WV2S5Te (Cm)

This crystal was built from WMo2S5Te (Cm; itself made from MoS2 by substitution) by replacing Mo by V.

How was it computed?
We optimised the atoms and lattice with plane-wave r2SCAN+D3(BJ), keeping the symmetry. For comparison we relaxed it with the hybrid HSE06+D3(BJ).

Computing times, on virtual CPUs of a shared AMD EPYC server
Method | k-points | One run
r2SCAN+D3(BJ) | 9×9×9 | 2 min on 6 CPUs
r2SCAN | 9×9×9 | 5.2 min on 2 CPUs
HISS | 5×5×5 | 5.3 min on 6 CPUs
HSE06+D3(BJ) | 9×9×9 | 4.2 min on 16 CPUs
PBEsol+DMFT (w2dynamics) | 12×12×12 | not given
One run is the wall time to compute the 9-atom cell from scratch, at fixed geometry with those k-points, plus any analysis of its bands, orbitals and charges, which differs between methods. DMFT's k-points and times are for primitive cells, which can have fewer atoms, and one run covers its bands and all the iterations of its loop.

r2SCAN+D3(BJ) tends to overstate a metal's moments. The formation energy's elemental references include the S8 molecule. HSE06+D3(BJ): In tests on layered crystals, this functional made a layer's own lattice about 1% too small, and put the layers about 3% too close. HSE06+D3(BJ) tends to make a metal's bands too wide and its moments too large, so a GGA is often nearer to measurement. The density of states is a broadened average over interpolated bands, and can be 20% or more from the value at the Fermi level itself. The spins were started parallel, and another order may lie lower.

Where are the atoms?
The crystal is monoclinic (Cm). Its primitive cell in JSON:
{"lattice_angstrom": [[0.0, -3.1923, 0.0], [-6.3967, 1.5962, 0.015], [-1.116, 1.5962, -8.3494]], "species": ["S", "S", "S", "S", "S", "V", "V", "Te", "W"], "fractional": [[0.2138, 0.2237, 0.2038], [0.8869, 0.2427, 0.5311], [0.6837, 0.7846, 0.5828], [0.5567, 0.2496, 0.8638], [0.3347, 0.7687, 0.9007], [0.6726, 0.0079, 0.3372], [0.3417, 0.0153, 0.6681], [0.9754, 0.6972, 0.2537], [0.9985, 0.0042, 0.9928]]}

What does the calculation predict?
Formation energy (eV/atom): r2SCAN+D3(BJ) gives −0.916, HSE06+D3(BJ) gives −0.935
Spin moment per atom (μB): r2SCAN+D3(BJ) gives 0.18, HSE06+D3(BJ) gives 0.22
Volume per atom (Å³): r2SCAN+D3(BJ) gives 18.95, HSE06+D3(BJ) gives 17.67
Density of states at E_F (states/eV per atom): r2SCAN+D3(BJ) gives 0.32, HSE06+D3(BJ) gives 0.13

It has no band gap in r2SCAN+D3(BJ), and the states at the Fermi level are mainly V d and W d. It has none in HSE06+D3(BJ) either. rVV10 in a DFT program disagrees on the density of states at E_F, giving 0.54 states/eV per atom. Dynamical mean-field theory (PBEsol+DMFT in w2dynamics; U = 4.9 eV and J = 0.64 eV on V d; a static U of 3 eV on S p and 2 eV on Te p) describes the paramagnet at 600 K. Such results depend on U and J, and some true Mott insulators stay metals. The paramagnet is a metal whose quasiparticles are damped, so its mass enhancement is rough. It has a mass enhancement of 1.4 and no large unscreened d moment.